Tetragonal Sr2TiZnO6 from first principles

Sr2TiZnO6 was modelled from Sr2TiCoO6 (P4/mmm; itself made from SrCoO3 by substitution) by replacing Co by Zn.

Quantum ESPRESSO relaxed the cell in PBEsol, with GBRV 1.5 ultrasoft PBEsol pseudopotentials, cutoffs of 45 Ry for the orbitals and 360 Ry for the density, and Gaussian smearing of 0.1 eV. A copy was also relaxed with the machine-learned potential MACE-MPA-0.

Computing times, on virtual CPUs of a shared server
Method | k-points | One run
PBEsol (Quantum ESPRESSO) | 6×6×8 | 2.4 min on 6 CPUs
TPSS (VASP) | 6×6×8 | not given
HSE03 (VASP) | 3×3×5 | not given
MACE-MPA-0 | n/a | under 1 s on 1 CPU
One run is the wall time to compute the 10-atom cell from scratch, at fixed geometry with those k-points, plus any analysis of its bands, orbitals and charges, which differs between methods.

The density of states is a broadened average over interpolated bands, and can be 20% or more from the value at the Fermi level itself.

Property | PBEsol | MACE-MPA-0
Formation energy (eV/atom) | −2.392 | n/a
Volume per atom (Å³) | 11.89 | 12.51
Bulk modulus (GPa) | n/a | 119
Density of states at E_F (states/eV per atom) | 0.69 | n/a

It has no band gap in PBEsol, and the states at the Fermi level are mainly O p.

At 0 K, MACE-MPA-0 finds it unstable, with imaginary vibration at the zone centre (down to 62i cm⁻¹).

Tetragonal, P4/mmm (No. 123), with a = 5.523 Å, c = 3.899 Å
O 4k (0.255, 0.255, 1/2), 1c (1/2, 1/2, 0), 1a (0, 0, 0)
Ti 1d (1/2, 1/2, 1/2)
Zn 1b (0, 0, 1/2)
Sr 2f (0, 1/2, 0)